Relaxed structures from a DFT study of interstitial F in Si2ON2 (Cmc21)

They can include metastable forms and reference structures, such as a clean host or a free molecule. Learned potentials proposed many of the starting structures, and made any amorphous part.

A periodic cell (FN64O32Si64, atomic moments summing to 0.8 μB), relaxed in r2SCAN:
161
Lattice="-8.8846 0 9.712 8.8846 0 9.712 -8.8846 11.0019 0" pbc="T T T"
N -6.393 7.571 0.755
Si -2.855 1.962 2.403
Si -1.574 4.682 2.429
Si -6.025 7.426 2.428
Si -7.305 10.187 2.434
F -0.543 1.703 2.463
O -4.453 7.103 2.672
O -8.884 9.882 2.715
N -2.078 0.615 3.249
N 1.995 0.664 3.204
N -2.517 3.453 3.186
N -6.948 6.184 3.184
N -6.397 8.931 3.185
Si -1.576 0.825 4.921
Si 1.577 0.821 4.856
Si -6.019 3.58 4.856
Si -2.877 3.59 4.858
Si -7.316 6.329 4.858
Si -1.577 6.336 4.853
Si -11.76 9.072 4.868
Si -6.017 9.078 4.858
O -0.005 1.119 5.104
O -4.448 3.904 5.114
O -8.888 6.657 5.105
O -4.445 9.405 5.099
N -6.382 2.067 5.606
N -2.494 2.082 5.626
N 2.477 2.076 5.614
N -6.948 4.818 5.61
N -1.949 4.827 5.612
N -6.387 7.567 5.612
N -2.501 7.575 5.611
N -10.844 10.313 5.635
N -6.943 10.316 5.619
Si -6.005 1.924 7.278
Si -2.864 1.934 7.3
Si 2.851 1.928 7.284
Si -7.318 4.672 7.284
Si -1.577 4.682 7.285
Si 1.565 4.677 7.282
Si -11.761 7.42 7.293
Si -6.016 7.424 7.286
Si -2.872 7.428 7.284
Si -10.463 10.168 7.308
Si -7.316 10.172 7.289
Si -1.579 10.18 7.276
O -4.432 1.609 7.529
O 4.422 1.607 7.519
O -8.891 4.348 7.527
O -0.007 4.353 7.528
O -4.443 7.101 7.531
O -8.89 9.841 7.537
N -6.892 0.665 8.026
N -1.937 0.687 8.046
N 1.931 0.684 8.04
N -6.389 3.43 8.037
N -2.498 3.442 8.047
N 2.485 3.436 8.04
N -10.832 6.181 8.041
N -6.945 6.183 8.038
N -1.946 6.189 8.041
N 1.936 6.184 8.039
N -11.395 8.931 8.05
N -6.384 8.935 8.041
N -2.495 8.935 8.04
Si -7.312 0.832 9.685
Si -1.57 0.832 9.721
Si 1.574 0.83 9.715
Si 7.313 0.847 9.688
Si -11.77 3.585 9.7
Si -6.023 3.576 9.713
Si -2.875 3.586 9.718
Si 2.862 3.585 9.711
Si -10.461 6.329 9.715
Si -7.316 6.331 9.712
Si -1.574 6.336 9.713
Si 1.568 6.331 9.712
Si -14.915 9.084 9.713
Si -11.769 9.08 9.722
Si -6.009 9.082 9.713
Si -2.864 9.091 9.71
O -8.882 1.175 9.762
O 4.431 3.928 9.95
O 0.002 1.152 9.969
O -4.449 3.902 9.959
O -8.888 6.657 9.958
O -0.003 6.659 9.959
O -13.342 9.411 9.966
O -4.436 9.414 9.962
N 6.339 2.06 10.43
N -6.396 2.065 10.466
N -2.495 2.077 10.467
N 2.502 2.072 10.466
N -10.832 4.815 10.465
N -6.947 4.82 10.465
N -1.951 4.83 10.471
N 1.932 4.821 10.468
N -11.393 7.569 10.469
N -6.383 7.571 10.464
N -2.493 7.582 10.47
N -15.854 10.324 10.465
N -10.835 10.322 10.468
N -6.938 10.322 10.467
N -1.921 10.332 10.468
Si -6.019 1.924 12.139
Si -2.87 1.93 12.139
Si 2.879 1.928 12.139
Si -7.315 4.679 12.14
Si -1.574 4.677 12.143
Si 1.568 4.674 12.142
Si -11.765 7.427 12.142
Si -6.015 7.425 12.138
Si -2.872 7.42 12.139
Si -1.561 10.141 12.129
Si -10.46 10.177 12.141
Si -7.312 10.177 12.14
O -4.441 1.616 12.376
O 4.456 1.617 12.381
O -0.004 4.347 12.387
O -8.887 4.415 12.401
O -4.441 7.103 12.382
O -8.885 9.855 12.382
N -1.943 0.688 12.89
N 1.952 0.685 12.891
N -6.396 3.433 12.894
N -2.502 3.44 12.894
N 2.5 3.436 12.894
N -10.845 6.189 12.897
N -6.929 6.185 12.897
N -1.942 6.189 12.897
N -11.39 8.938 12.892
N -6.385 8.935 12.891
N -2.497 8.93 12.903
Si -1.574 0.833 14.564
Si 1.573 0.829 14.563
Si -6.026 3.58 14.566
Si -2.878 3.58 14.566
Si -7.314 6.332 14.565
Si -1.574 6.329 14.572
Si -11.757 9.084 14.566
Si -6.021 9.079 14.564
O 0 1.157 14.807
O -4.451 3.902 14.81
O -8.888 6.658 14.806
O -4.446 9.402 14.807
N -2.508 2.069 15.316
N -6.949 4.822 15.322
N -1.949 4.821 15.321
N -6.388 7.571 15.322
N -2.501 7.568 15.331
N -10.828 10.323 15.314
N -6.946 10.319 15.314
Si -2.89 1.922 16.987
Si -1.578 4.672 16.994
Si -6.022 7.423 16.996
Si -7.309 10.174 16.989
O -4.449 7.096 17.241
O -8.887 9.867 17.229
N -1.99 0.671 17.739
N -2.512 3.435 17.74
N -6.393 8.929 17.751

A periodic cell (FN32O16Si32, charge -1), relaxed in r2SCAN:
81
Lattice="8.8846 -5.5009 0 -8.8846 -5.5009 0 0 -5.5009 -9.712" pbc="T T T"
Si -2.955 -12.898 -9.706
Si -1.541 -10.203 -9.689
Si 7.271 -10.16 -9.698
Si -2.85 -7.443 -9.693
O -0.021 -15.371 -9.481
O 0.047 -9.888 -9.467
O 4.455 -12.666 -9.447
N 2.478 -14.453 -8.963
N -2.568 -14.439 -8.976
N -6.923 -11.704 -8.958
N 2 -11.687 -8.967
N 6.924 -11.682 -8.955
N 2.593 -8.931 -8.977
N -1.982 -11.687 -8.924
N -2.442 -8.94 -8.939
F 4.724 -7.512 -7.87
Si -1.56 -11.852 -7.261
Si 1.598 -11.826 -7.303
Si -6.008 -9.097 -7.295
Si -2.848 -9.086 -7.275
Si 2.919 -9.088 -7.278
Si 5.88 -8.981 -7.293
Si 1.567 -6.356 -7.29
Si -1.603 -6.289 -7.276
O 0.029 -12.134 -7.102
O -4.43 -9.405 -7.068
O -0.019 -6.617 -7.056
O 4.412 -9.614 -6.862
N 2.505 -13.083 -6.544
N -6.918 -10.346 -6.54
N -1.945 -10.334 -6.508
N 1.92 -10.317 -6.55
N 6.896 -10.29 -6.548
N -2.493 -7.57 -6.523
N 2.427 -7.617 -6.506
N -2.293 -13.141 -6.416
Si 1.564 -10.182 -4.877
Si 2.876 -7.456 -4.867
Si -6.019 -7.434 -4.87
Si -2.869 -7.415 -4.852
Si -1.584 -4.666 -4.888
Si 1.58 -4.697 -4.873
Si -1.586 -10.177 -4.837
Si 6.058 -7.451 -4.829
O 4.46 -7.157 -4.672
O -0.007 -9.865 -4.598
O -4.449 -7.106 -4.608
O 0.007 -4.383 -4.641
N -1.991 -11.665 -4.066
N 1.924 -11.7 -4.122
N 2.496 -8.959 -4.095
N -6.39 -8.949 -4.127
N -2.493 -8.923 -4.095
N 6.413 -8.947 -4.054
N -1.945 -6.176 -4.1
N 1.989 -6.194 -4.105
Si -7.365 -6.343 -2.453
Si 2.85 -3.576 -2.451
Si 2.877 -9.119 -2.428
Si -2.857 -9.047 -2.415
Si -1.542 -6.339 -2.428
Si 1.616 -6.343 -2.437
Si 7.257 -6.319 -2.406
Si -2.857 -3.61 -2.4
O -0.054 -12.115 -2.2
O 4.449 -9.441 -2.177
O -4.449 -9.312 -2.206
O 0.042 -6.634 -2.219
N 1.937 -10.351 -1.677
N -2.002 -10.329 -1.652
N -6.56 -7.636 -1.694
N 2.517 -7.6 -1.679
N 6.375 -7.59 -1.655
N 2 -4.851 -1.676
N -2.376 -7.6 -1.648
N -1.92 -4.838 -1.648
O -4.479 -6.924 -0.362
Si 2.884 -1.906 -0.075
Si 2.883 -7.452 -0.006
Si -7.33 -4.697 -0.002
Si 1.633 -4.673 -0.005

A periodic cell (FN32O16Si32, atomic moments summing to 0.8 μB), relaxed in r2SCAN:
81
Lattice="8.8846 -5.5009 0 -8.8846 -5.5009 0 0 -5.5009 -9.712" pbc="T T T"
Si -2.884 -12.929 -9.702
Si -1.596 -10.171 -9.689
Si 7.289 -10.182 -9.683
Si -2.88 -7.424 -9.691
O -0.019 -15.353 -9.452
O -4.457 -12.593 -9.472
O 4.426 -12.608 -9.471
O -0.014 -9.862 -9.484
N 2.482 -14.429 -9.008
N -6.961 -11.671 -8.985
N 1.938 -11.667 -8.991
N 2.469 -8.907 -8.987
N -2.51 -14.432 -8.937
N -1.981 -11.677 -8.937
N 6.899 -11.681 -8.916
N -2.503 -8.925 -8.914
Si -6.044 -9.123 -7.352
Si -1.626 -11.834 -7.271
Si 1.492 -11.755 -7.34
Si 5.98 -9.077 -7.27
Si 2.83 -9.041 -7.315
Si 1.524 -6.316 -7.316
Si -2.872 -9.061 -7.24
Si -1.623 -6.326 -7.243
O -0.042 -12.154 -7.058
O 4.398 -9.329 -7.066
O -4.476 -9.301 -7.02
O -0.039 -6.631 -7.044
N 2.332 -13.125 -6.558
N -6.977 -10.299 -6.558
N 1.849 -10.258 -6.588
N 2.462 -7.532 -6.553
N -2.509 -13.082 -6.506
N -1.988 -10.335 -6.497
N 6.886 -10.32 -6.502
N -2.503 -7.578 -6.45
F 3.899 -11.731 -6.028
Si 1.589 -10.154 -4.887
Si 2.85 -7.385 -4.884
Si -5.823 -7.288 -4.892
Si 1.562 -4.614 -4.865
Si -1.553 -10.211 -4.831
Si -2.817 -7.465 -4.754
Si 5.996 -7.428 -4.838
Si -1.591 -4.665 -4.839
O 0.018 -9.908 -4.618
O 4.425 -7.075 -4.629
O -0.019 -4.306 -4.642
N -6.386 -8.868 -4.173
O -4.337 -7.38 -4.182
N -1.954 -11.708 -4.078
N 2.016 -11.638 -4.133
N 2.484 -8.895 -4.133
N 6.362 -8.935 -4.078
N -1.918 -6.172 -4.071
N 1.932 -6.141 -4.129
N -2.375 -8.963 -4.041
Si 2.849 -9.057 -2.46
Si -7.296 -6.318 -2.48
Si 1.569 -6.286 -2.456
Si 2.897 -3.537 -2.5
Si -2.857 -9.099 -2.407
Si -1.574 -6.326 -2.396
Si 7.318 -6.345 -2.409
Si -2.889 -3.582 -2.408
O 0.017 -12.16 -2.225
O -4.435 -9.431 -2.192
O 4.416 -9.384 -2.181
O 0.006 -6.615 -2.162
N 1.914 -10.297 -1.712
N -6.371 -7.544 -1.708
N 2.488 -7.541 -1.71
N 1.947 -4.774 -1.717
N -1.954 -10.35 -1.637
N -2.476 -7.588 -1.646
N 6.398 -7.585 -1.644
N -1.983 -4.825 -1.642
Si 2.859 -7.411 -0.043
Si -7.342 -4.67 -0.043
Si 1.564 -4.641 -0.049
Si 2.858 -1.907 -0.036

A periodic cell (FN32O16Si32, charge +1), relaxed in HSE06:
81
Lattice="8.8846 -5.5009 0 -8.8846 -5.5009 0 0 -5.5009 -9.712" pbc="T T T"
Si 2.868 -12.948 -9.71
O 0.012 -15.362 -9.556
O -4.443 -12.617 -9.464
O 4.443 -12.609 -9.473
O 0.016 -9.857 -9.473
N 2.495 -14.457 -8.951
N -2.497 -14.424 -8.984
N -6.934 -11.705 -8.955
N -1.956 -11.669 -8.973
N 1.946 -11.707 -8.953
N 6.95 -11.672 -8.972
N -2.467 -8.91 -8.963
N 2.516 -8.963 -8.948
Si 5.939 -8.985 -7.353
Si -1.51 -6.44 -7.355
Si 1.564 -11.858 -7.285
Si -1.571 -11.804 -7.304
Si -6.01 -9.097 -7.284
Si -2.871 -9.075 -7.302
Si 2.867 -9.125 -7.278
Si 1.628 -6.355 -7.282
O -4.431 -9.384 -7.05
O -0.015 -12.154 -7.048
F 8.27 -9.558 -7.041
O 4.46 -9.491 -7.016
O 0.035 -6.665 -7.033
N -2.526 -13.048 -6.551
N 7.1 -10.236 -6.574
N 2.471 -13.105 -6.523
N -6.882 -10.365 -6.51
N 1.954 -10.357 -6.523
N -1.939 -10.301 -6.54
N 2.523 -7.611 -6.527
N -2.498 -7.542 -6.539
Si -1.559 -10.169 -4.867
Si 1.578 -10.201 -4.852
Si -6.02 -7.445 -4.858
Si -2.879 -7.428 -4.858
Si 6.011 -7.409 -4.863
Si 2.878 -7.46 -4.848
Si 1.626 -4.706 -4.844
Si -1.52 -4.659 -4.732
O 0.009 -9.856 -4.62
O -4.444 -7.102 -4.641
O 4.446 -7.124 -4.605
O 0.04 -4.379 -4.587
N -1.943 -11.679 -4.119
N 1.945 -11.71 -4.099
N -6.369 -8.953 -4.093
N 2.507 -8.965 -4.098
N -2.484 -8.925 -4.114
N 6.405 -8.921 -4.104
N -1.959 -6.174 -4.11
N 1.961 -6.216 -4.095
Si -2.876 -9.082 -2.444
Si 2.877 -9.105 -2.426
Si -7.307 -6.355 -2.428
Si 1.58 -6.359 -2.425
Si -1.567 -6.334 -2.425
Si 7.319 -6.327 -2.445
Si -2.872 -3.573 -2.422
Si 2.873 -3.602 -2.42
O -0.001 -12.153 -2.193
O -4.438 -9.408 -2.188
O 4.454 -9.408 -2.19
O -0.001 -6.663 -2.207
N 1.982 -10.36 -1.674
N -1.958 -10.324 -1.693
N -6.4 -7.603 -1.664
N -2.502 -7.568 -1.692
N 2.487 -7.604 -1.665
N 6.393 -7.565 -1.684
N 1.961 -4.854 -1.67
N -1.932 -4.814 -1.686
Si -2.876 -7.402 -0.03
Si -7.296 -4.695 -0.014
Si -1.553 -4.662 -0.012
Si 1.586 -4.698 -0.001
Si 7.327 -4.662 -0.04
Si -2.877 -1.918 -0.021
Si 2.869 -1.949 0

A periodic cell (FN32O16Si32, net moment 1 μB), relaxed in HSE06:
81
Lattice="8.8846 -5.5009 0 -8.8846 -5.5009 0 0 -5.5009 -9.712" pbc="T T T"
O 0.014 -15.342 -9.685
Si -1.558 -10.189 -9.707
Si 1.586 -10.193 -9.71
Si -2.846 -7.426 -9.711
O -4.457 -12.591 -9.479
O 4.463 -12.622 -9.473
O 0.014 -9.879 -9.459
N -2.529 -14.451 -8.991
N 2.497 -14.451 -8.958
N -6.96 -11.693 -8.958
N -1.951 -11.696 -8.956
N 1.97 -11.699 -8.956
N 6.969 -11.679 -8.953
N -2.466 -8.933 -8.953
N 2.505 -8.945 -8.958
Si -1.561 -11.834 -7.284
Si 1.589 -11.839 -7.286
F 8.34 -9.331 -7.254
Si -6.013 -9.097 -7.288
Si -2.864 -9.094 -7.289
Si 2.896 -9.092 -7.289
Si 6.045 -9.053 -7.31
Si -1.547 -6.379 -7.296
Si 1.591 -6.336 -7.279
O -4.434 -9.395 -7.062
O 4.473 -9.386 -7.052
O 0.013 -12.09 -7.037
O 0.014 -6.637 -7
N -2.496 -13.067 -6.526
N 2.491 -13.094 -6.532
N -6.874 -10.36 -6.509
N 6.824 -10.4 -6.466
N -1.952 -10.331 -6.527
N 1.993 -10.34 -6.528
N -2.482 -7.587 -6.525
N 2.501 -7.592 -6.53
Si -1.559 -10.184 -4.861
Si 1.591 -10.188 -4.864
Si -6.019 -7.445 -4.863
Si -2.87 -7.446 -4.851
Si 2.88 -7.44 -4.859
Si 6.024 -7.428 -4.856
Si 1.59 -4.701 -4.858
Si -1.563 -4.692 -4.793
O 0.016 -9.86 -4.635
O -4.443 -7.131 -4.627
O 4.452 -7.121 -4.61
O 0.009 -4.409 -4.615
N -1.936 -11.691 -4.105
N 1.955 -11.698 -4.11
N -6.406 -8.944 -4.098
N -2.485 -8.946 -4.099
N 2.515 -8.949 -4.103
N 6.415 -8.931 -4.087
N -1.961 -6.2 -4.082
N 1.959 -6.205 -4.093
Si -2.886 -9.097 -2.433
Si 2.9 -9.095 -2.435
Si -1.569 -6.355 -2.414
Si 1.577 -6.357 -2.425
Si -7.296 -6.339 -2.438
Si 7.32 -6.33 -2.433
Si -2.842 -3.583 -2.414
Si 2.853 -3.596 -2.429
O 0.011 -12.122 -2.194
O -4.459 -9.404 -2.205
O 4.473 -9.395 -2.188
O 0.003 -6.682 -2.191
N 2.022 -10.357 -1.682
N -1.996 -10.348 -1.678
N -6.408 -7.596 -1.671
N -2.506 -7.587 -1.675
N 2.508 -7.594 -1.671
N 6.425 -7.583 -1.664
N -1.927 -4.836 -1.668
N 1.945 -4.846 -1.671
Si -2.887 -7.429 -0.007
Si 2.886 -7.443 0
Si -7.3 -4.683 -0.03
Si 7.322 -4.665 -0.024
Si 2.857 -1.932 -0.003

A periodic cell (FN32O16Si32, charge -1), relaxed in HSE06:
81
Lattice="8.8846 -5.5009 0 -8.8846 -5.5009 0 0 -5.5009 -9.712" pbc="T T T"
Si 2.825 -12.905 -9.69
Si 1.558 -10.147 -9.693
O -0.028 -15.467 -9.546
O -4.426 -12.591 -9.51
O 4.411 -12.61 -9.488
O -0.018 -9.814 -9.5
N -2.57 -14.488 -9.023
N 2.445 -14.417 -8.957
N -6.907 -11.666 -8.951
N -1.928 -11.695 -9
N 6.906 -11.717 -8.976
N -2.54 -8.962 -8.984
N 1.922 -11.651 -8.914
N 2.501 -8.909 -8.947
F -0.457 -13.409 -7.989
Si -1.343 -12.047 -7.367
Si -2.881 -9.169 -7.301
Si -6.049 -9.066 -7.289
Si 6.076 -9.082 -7.318
Si 2.936 -9.03 -7.28
Si -1.584 -6.376 -7.311
Si 1.572 -6.321 -7.288
Si 1.614 -11.753 -7.216
O -4.481 -9.396 -7.076
O 4.499 -9.336 -7.062
O 0.002 -6.678 -7.088
O 0.102 -11.659 -6.674
N -2 -10.428 -6.588
N 6.932 -10.37 -6.554
N -2.492 -7.628 -6.559
N -2.448 -13.106 -6.529
N 2.484 -13.064 -6.521
N -6.967 -10.31 -6.527
N 2.13 -10.282 -6.479
N 2.515 -7.536 -6.52
Si -1.555 -10.22 -4.954
Si 1.582 -10.144 -4.863
Si -2.862 -7.474 -4.89
Si -6.019 -7.412 -4.854
Si 6.032 -7.431 -4.892
Si -1.598 -4.697 -4.881
Si 1.551 -4.66 -4.857
Si 2.884 -7.398 -4.846
O 0.005 -9.809 -4.65
O -4.435 -7.141 -4.631
O 4.46 -7.095 -4.618
O -0.026 -4.376 -4.613
N -1.916 -11.708 -4.126
N 1.972 -11.652 -4.093
N -2.488 -8.98 -4.142
N 6.365 -8.955 -4.121
N -6.431 -8.91 -4.095
N 2.479 -8.892 -4.08
N -1.96 -6.211 -4.13
N 1.964 -6.153 -4.089
Si -2.872 -9.106 -2.475
Si -1.59 -6.343 -2.455
Si 7.312 -6.347 -2.457
Si 2.856 -9.056 -2.418
Si -7.309 -6.317 -2.433
Si 1.564 -6.312 -2.424
Si -2.879 -3.589 -2.449
Si 2.857 -3.572 -2.43
O 0.005 -12.15 -2.196
O -4.454 -9.403 -2.234
O 4.428 -9.377 -2.186
O -0.01 -6.634 -2.218
N -1.977 -10.354 -1.703
N 1.953 -10.316 -1.673
N -6.392 -7.564 -1.672
N -2.498 -7.599 -1.713
N 2.464 -7.557 -1.652
N 6.386 -7.587 -1.691
N -1.966 -4.837 -1.697
N 1.945 -4.811 -1.654
Si -2.849 -7.439 -0.03
Si -7.329 -4.675 -0.007
Si -1.592 -4.692 -0.015
Si 7.273 -4.709 -0.032
Si -2.901 -1.952 -0.018
Si 2.887 -1.907 -0.005

A periodic cell (FN32O16Si32, charge +1), relaxed in DD-RSH-CAM:
81
Lattice="8.8846 -5.5009 0 -8.8846 -5.5009 0 0 -5.5009 -9.712" pbc="T T T"
Si 2.862 -12.952 -9.708
Si 1.588 -10.206 -9.708
Si 2.869 -7.455 -9.709
O 0.01 -15.433 -9.566
O -4.439 -12.682 -9.499
O 4.441 -12.677 -9.509
O 0.013 -9.923 -9.509
N -2.466 -14.422 -8.972
N -1.985 -11.662 -8.96
N 6.913 -11.673 -8.958
N 2.462 -14.446 -8.941
N -6.893 -11.695 -8.94
N 1.98 -11.698 -8.938
N 2.485 -8.953 -8.939
N -2.439 -8.907 -8.948
Si -1.508 -6.431 -7.352
Si -1.576 -11.799 -7.301
Si 1.568 -11.845 -7.28
Si -6.017 -9.084 -7.283
Si -2.87 -9.066 -7.296
Si 2.863 -9.116 -7.278
Si 5.948 -8.979 -7.349
Si 1.633 -6.346 -7.278
O -0.014 -12.09 -7.08
O -4.436 -9.319 -7.085
O 0.04 -6.614 -7.072
F 8.25 -9.574 -7.027
O 4.458 -9.43 -7.044
N 7.096 -10.234 -6.569
N -2.494 -13.058 -6.537
N 2.443 -13.105 -6.51
N -6.859 -10.364 -6.502
N 1.983 -10.359 -6.508
N -1.975 -10.312 -6.528
N 2.499 -7.615 -6.516
N -2.47 -7.545 -6.527
Si -1.567 -10.181 -4.864
Si -6.022 -7.45 -4.855
Si -2.874 -7.441 -4.854
Si 6.017 -7.422 -4.858
Si 1.578 -10.21 -4.846
Si 2.874 -7.465 -4.845
Si 1.63 -4.713 -4.842
O 0.005 -9.927 -4.655
O -4.442 -7.168 -4.673
Si -1.52 -4.67 -4.732
O 4.448 -7.196 -4.64
O 0.042 -4.445 -4.615
N -1.976 -11.675 -4.104
N 1.98 -11.701 -4.084
N 2.468 -8.953 -4.088
N -6.4 -8.945 -4.084
N -2.454 -8.922 -4.1
N 6.433 -8.92 -4.091
N -1.992 -6.169 -4.099
N 1.998 -6.205 -4.08
Si -2.868 -9.075 -2.44
Si 2.867 -9.094 -2.426
Si -7.302 -6.342 -2.423
Si -1.571 -6.327 -2.424
Si 1.585 -6.344 -2.419
Si 7.317 -6.32 -2.44
Si -2.871 -3.565 -2.419
Si 2.872 -3.589 -2.42
O 0.002 -12.088 -2.227
O -4.436 -9.338 -2.223
O 4.448 -9.34 -2.23
O 0 -6.592 -2.243
N 2.007 -10.36 -1.658
N -1.986 -10.332 -1.677
N -6.43 -7.606 -1.652
N -2.466 -7.577 -1.677
N 2.455 -7.608 -1.655
N 6.424 -7.573 -1.673
N 1.995 -4.853 -1.656
N -1.969 -4.824 -1.674
Si -2.867 -7.413 -0.025
Si -7.295 -4.702 -0.006
Si -1.559 -4.671 -0.011
Si 7.323 -4.678 -0.032
Si -2.875 -1.931 -0.02

A periodic cell (FN32O16Si32, net moment 1 μB), relaxed in DD-RSH-CAM:
81
Lattice="8.8846 -5.5009 0 -8.8846 -5.5009 0 0 -5.5009 -9.712" pbc="T T T"
O 0.01 -15.427 -9.672
Si 2.877 -12.955 -9.707
Si -1.561 -10.199 -9.706
Si 1.591 -10.202 -9.705
Si -2.847 -7.441 -9.71
Si 2.857 -7.444 -9.711
O -4.453 -12.661 -9.517
O 4.458 -12.693 -9.512
O 0.015 -9.946 -9.501
N -2.496 -14.443 -8.975
N 2.458 -14.445 -8.942
N -6.918 -11.689 -8.942
N -1.987 -11.688 -8.945
N 2.004 -11.691 -8.941
N 6.927 -11.679 -8.942
N -2.434 -8.93 -8.942
N 2.472 -8.939 -8.94
Si -1.568 -11.823 -7.284
Si 1.589 -11.831 -7.282
Si -6.02 -9.087 -7.282
Si -2.862 -9.08 -7.287
Si 2.891 -9.084 -7.281
Si 6.044 -9.047 -7.304
Si -1.549 -6.362 -7.294
Si 1.592 -6.331 -7.274
F 8.35 -9.339 -7.231
O 0.009 -12.034 -7.08
O -4.437 -9.322 -7.097
O 4.47 -9.33 -7.083
O 0.013 -6.589 -7.044
N -2.466 -13.071 -6.518
N 2.453 -13.1 -6.514
N -6.847 -10.366 -6.496
N 6.838 -10.379 -6.476
N -1.989 -10.335 -6.516
N 2.021 -10.348 -6.513
N -2.449 -7.588 -6.514
N 2.468 -7.598 -6.514
Si -1.566 -10.195 -4.86
Si 1.592 -10.199 -4.859
Si -6.022 -7.454 -4.857
Si -2.864 -7.452 -4.85
Si 2.878 -7.455 -4.853
Si 6.029 -7.44 -4.857
Si 1.594 -4.709 -4.852
Si -1.559 -4.697 -4.804
O 0.013 -9.932 -4.671
O -4.441 -7.198 -4.664
O 4.454 -7.195 -4.646
O 0.012 -4.476 -4.638
N -1.976 -11.684 -4.091
N 1.993 -11.691 -4.091
N -6.435 -8.939 -4.084
N -2.446 -8.937 -4.087
N 2.471 -8.944 -4.085
N 6.451 -8.927 -4.078
N -1.994 -6.187 -4.075
N 2.001 -6.197 -4.081
Si -2.875 -9.083 -2.43
Si 2.888 -9.084 -2.427
Si -7.296 -6.329 -2.43
Si -1.571 -6.339 -2.417
Si 1.585 -6.341 -2.424
Si 7.313 -6.32 -2.429
Si -2.843 -3.574 -2.417
Si 2.856 -3.583 -2.425
O 0.007 -12.055 -2.233
O -4.451 -9.33 -2.24
O 4.467 -9.324 -2.229
O 0.006 -6.605 -2.231
N 2.042 -10.359 -1.664
N -2.02 -10.35 -1.662
N -6.443 -7.601 -1.655
N -2.465 -7.59 -1.664
N 2.467 -7.598 -1.655
N 6.455 -7.59 -1.653
N -1.968 -4.841 -1.656
N 1.988 -4.849 -1.655
Si -2.879 -7.44 -0.007
Si -7.299 -4.696 -0.018
Si 7.316 -4.679 -0.014

A periodic cell (FN32O16Si32, charge -1), relaxed in DD-RSH-CAM:
81
Lattice="8.8846 -5.5009 0 -8.8846 -5.5009 0 0 -5.5009 -9.712" pbc="T T T"
Si 2.835 -12.921 -9.694
Si 1.566 -10.162 -9.694
O -0.028 -15.503 -9.563
O -4.436 -12.654 -9.548
O 4.42 -12.682 -9.525
O -0.012 -9.895 -9.54
N -2.548 -14.485 -9.007
N -1.968 -11.695 -8.986
N 6.882 -11.708 -8.958
N -2.488 -8.955 -8.968
N 2.422 -14.414 -8.943
N -6.885 -11.66 -8.94
N 1.974 -11.65 -8.913
N 2.458 -8.902 -8.931
F -0.493 -13.377 -7.985
Si -1.342 -12.046 -7.376
Si -2.865 -9.159 -7.295
Si -6.039 -9.057 -7.286
Si 6.06 -9.073 -7.31
Si 2.915 -9.026 -7.274
Si -1.59 -6.362 -7.302
Si 1.573 -6.307 -7.285
Si 1.63 -11.745 -7.227
O -4.467 -9.33 -7.11
O 4.481 -9.27 -7.098
O -0.002 -6.599 -7.112
O 0.109 -11.615 -6.781
N -2.017 -10.429 -6.568
N -2.423 -13.112 -6.514
N 2.455 -13.068 -6.51
N 6.89 -10.37 -6.539
N -6.923 -10.315 -6.512
N 2.151 -10.294 -6.461
N -2.454 -7.633 -6.538
N 2.468 -7.546 -6.506
Si -1.559 -10.23 -4.941
Si 1.588 -10.155 -4.855
Si -2.861 -7.478 -4.881
Si -6.022 -7.423 -4.853
Si 6.033 -7.442 -4.888
Si -1.6 -4.706 -4.878
Si 1.559 -4.671 -4.853
Si 2.878 -7.413 -4.845
O 0.009 -9.879 -4.666
O -4.439 -7.203 -4.662
O 4.455 -7.166 -4.651
O -0.021 -4.443 -4.656
N -1.953 -11.704 -4.109
N 1.998 -11.653 -4.082
N -2.454 -8.971 -4.128
N -6.46 -8.906 -4.082
N 2.448 -8.889 -4.065
N 6.407 -8.948 -4.104
N -1.993 -6.202 -4.112
N 1.997 -6.151 -4.079
Si -2.867 -9.094 -2.47
Si 2.853 -9.051 -2.414
Si -7.309 -6.307 -2.429
Si -1.592 -6.334 -2.448
Si 1.569 -6.302 -2.423
Si 7.306 -6.334 -2.449
Si -2.873 -3.579 -2.443
Si 2.855 -3.561 -2.427
O -4.453 -9.331 -2.266
O -0.007 -6.565 -2.251
O 0.002 -12.082 -2.231
O 4.43 -9.313 -2.222
N -2.009 -10.355 -1.687
N 1.982 -10.32 -1.656
N -6.433 -7.57 -1.658
N -2.461 -7.606 -1.697
N 6.425 -7.594 -1.673
N -2.002 -4.845 -1.683
N 2.433 -7.563 -1.644
N 1.982 -4.818 -1.645
Si -2.856 -7.449 -0.026
Si -7.33 -4.679 0.001
Si -1.593 -4.71 -0.011
Si 7.272 -4.713 -0.024
Si -2.885 -1.962 -0.009
Si 2.874 -1.917 -0.001
